Relaxed structures: LiTiV2O6

Biaxial strain was applied to LiTiV2O6 in the (100) plane. Positive strain is tensile. Indices refer to the conventional cell of the ordered crystal (Cm). The atoms and the rest of the lattice relaxed, so that the only stress is the imposed one.

LiTiV2O6 (Cm), -0.8% biaxial strain in the (100) plane, spin-polarized, relaxed in PBEsol (VASP):
{"group": "Cm", "cell": {"a": 12.44, "b": 2.91, "c": 5.804, "beta": 103.51}, "sites": [["Li", "2a", 0.3291, 0, 0.1651], ["O", "2a", 0.0007, 0.5, 0.2042], ["O", "2a", 0.0019, 0.5, 0.7469], ["O", "2a", 0.1598, 0, 0.1295], ["O", "2a", 0.1761, 0, 0.5829], ["O", "2a", 0.3211, 0.5, 0.4321], ["O", "2a", 0.3465, 0.5, 0.9027], ["Ti", "2a", 0.1505, 0.5, 0.3646], ["V", "2a", 0.0064, 0, 0.966], ["V", "2a", 0.3418, 0, 0.6679]]}

LiTiV2O6 (Cm), -1.6% biaxial strain in the (100) plane, spin-polarized, relaxed in PBEsol (VASP):
{"group": "Cm", "cell": {"a": 12.501, "b": 2.887, "c": 5.757, "beta": 103.2}, "sites": [["Li", "2a", 0.1715, 0.5, 0.8361], ["O", "2a", 0.1528, 0, 0.0951], ["O", "2a", 0.1793, 0, 0.5705], ["O", "2a", 0.3226, 0.5, 0.4131], ["O", "2a", 0.3407, 0.5, 0.8715], ["O", "2a", 0.4985, 0, 0.257], ["O", "2a", 0.499, 0, 0.7932], ["Ti", "2a", 0.3501, 0, 0.6345], ["V", "2a", 0.1579, 0.5, 0.333], ["V", "2a", 0.4936, 0.5, 0.034]]}

LiTiV2O6 (Cm), -2.4% biaxial strain in the (100) plane, spin-polarized, relaxed in PBEsol (VASP):
{"group": "Cm", "cell": {"a": 12.558, "b": 2.863, "c": 5.71, "beta": 102.88}, "sites": [["Li", "2a", 0.1726, 0.5, 0.8377], ["O", "2a", 0.152, 0, 0.0932], ["O", "2a", 0.1798, 0, 0.5733], ["O", "2a", 0.3213, 0.5, 0.409], ["O", "2a", 0.3412, 0.5, 0.8726], ["O", "2a", 0.4987, 0, 0.2607], ["O", "2a", 0.4988, 0, 0.7905], ["Ti", "2a", 0.3507, 0, 0.6332], ["V", "2a", 0.1575, 0.5, 0.334], ["V", "2a", 0.4936, 0.5, 0.0339]]}

LiTiV2O6 (Cm), -2.4% biaxial strain in the (100) plane, other dimensions held, spin-polarized, relaxed in PBEsol (VASP):
{"group": "Cm", "cell": {"a": 12.358, "b": 2.863, "c": 5.712, "beta": 103.6}, "sites": [["Li", "2a", 0.3282, 0, 0.1634], ["O", "2a", 0.0034, 0.5, 0.7386], ["O", "2a", 0.16, 0, 0.1287], ["O", "2a", 0.177, 0, 0.5917], ["O", "2a", 0.3212, 0.5, 0.4279], ["O", "2a", 0.3463, 0.5, 0.9058], ["O", "2a", 0.4994, 0, 0.2066], ["Ti", "2a", 0.1493, 0.5, 0.368], ["V", "2a", 0.0067, 0, 0.9641], ["V", "2a", 0.3425, 0, 0.6673]]}
